Relaxed structures: TbYNi4

Biaxial strain was applied to TbYNi4 in the (001) plane. Positive strain is tensile. The atoms and the rest of the lattice relaxed, so that the only stress is the imposed one.

TbYNi4 (F-43m), -2% biaxial strain in the (001) plane, spin-polarized, relaxed in PBEsol (VASP):
{"group": "I-4m2", "cell": {"a": 4.886, "c": 7.214}, "sites": [["Ni", "8i", 0, 0.2494, 0.375], ["Tb", "2d", 0, 0.5, 0.75], ["Y", "2a", 0, 0, 0]]}

TbYNi4 (F-43m), +1% biaxial strain in the (001) plane, spin-polarized, relaxed in PBEsol (VASP):
{"group": "I-4m2", "cell": {"a": 5.035, "c": 6.97}, "sites": [["Ni", "8i", 0, 0.2497, 0.3754], ["Tb", "2d", 0, 0.5, 0.75], ["Y", "2a", 0, 0, 0]]}

TbYNi4 (F-43m), +2% biaxial strain in the (001) plane, spin-polarized, relaxed in PBEsol (VASP):
{"group": "I-4m2", "cell": {"a": 5.085, "c": 6.89}, "sites": [["Ni", "8i", 0, 0.2499, 0.3755], ["Tb", "2d", 0, 0.5, 0.75], ["Y", "2a", 0, 0, 0]]}

TbYNi4 (F-43m), +2% biaxial strain in the (001) plane, other dimensions held, spin-polarized, relaxed in PBEsol (VASP):
{"group": "I-4m2", "cell": {"a": 5.085, "c": 7.05}, "sites": [["Ni", "8i", 0, 0.2497, 0.3753], ["Tb", "2d", 0, 0.5, 0.75], ["Y", "2a", 0, 0, 0]]}
